Crystal record: ZnIn2Se4 (P3m1)

The starting structure is a calculated one from the Alexandria database (agm002193864).

Method
The geometry is from r2SCAN+D3(BJ) (our DFT code, 500 eV cutoff) under symmetry constraints. Single-point runs followed with the hybrid HSE06+D3(BJ) (VASP). Values from rVV10 (VASP) follow a separate relaxation.

Computing times, on virtual CPUs of a shared AMD EPYC server
Method | k-points | One run
r2SCAN+D3(BJ) (our DFT code) | 8×8×2 | 51 s on 1 CPU
r2SCAN+D3(BJ) (GPAW) | 8×8×2 | not given
rVV10 (VASP) | 8×8×2 | not given
mTASK (VASP) | 8×8×2 | not given
r2SCAN+rVV10 (our DFT code) | 8×8×2 | 36 s on 1 CPU
sX-LDA (VASP) | 4×4×1 | not given
HSE06+D3(BJ) (VASP) | 4×4×1 | not given
HSE06+D3(BJ) (our DFT code) | 4×4×1 | 46 s on 1 CPU
One run is the wall time to compute the 7-atom cell from scratch, at fixed geometry with those k-points, plus any analysis of its bands, orbitals and charges, which differs between methods.

Structure
data_ZnIn2Se4
_symmetry_space_group_name_H-M 'P3m1'
_symmetry_Int_Tables_number 156
_cell_length_a 4.036
_cell_length_b 4.036
_cell_length_c 12.93
_cell_angle_alpha 90
_cell_angle_beta 90
_cell_angle_gamma 120
loop_
_atom_site_label
_atom_site_fract_x
_atom_site_fract_y
_atom_site_fract_z
Zn1 0 0 0.0035
Se1 0 0 0.2833
Se2 0 0 0.7999
Se3 0.3333 0.6667 0.0517
Se4 0.3333 0.6667 0.5718
In1 0.3333 0.6667 0.3739
In2 0.6667 0.3333 0.6953

Properties
Property | Method and value
Band gap (eV) | r2SCAN+D3(BJ) gives 0.32, HSE06+D3(BJ) gives 0.75, rVV10 gives 0.00
Formation energy (eV/atom) | r2SCAN+D3(BJ) gives −0.679, rVV10 gives −0.494
Volume per atom (Å³) | r2SCAN+D3(BJ) gives 26.06, rVV10 gives 27.69
Harmonic-mean electron mass (m_e) | r2SCAN+D3(BJ) gives 0.084

In r2SCAN+D3(BJ) the gap is direct; the valence edge is mainly Se p; the conduction edge is mainly In s and Se p.

Experiment
A sample of this composition has been made, with a cell that fits I-42m (quoted by Mantilla et al., 2004).

Stability
At 0 K, the machine-learned potential PET-OMat-S+D3(BJ) finds no imaginary vibration in a supercell of 28 atoms.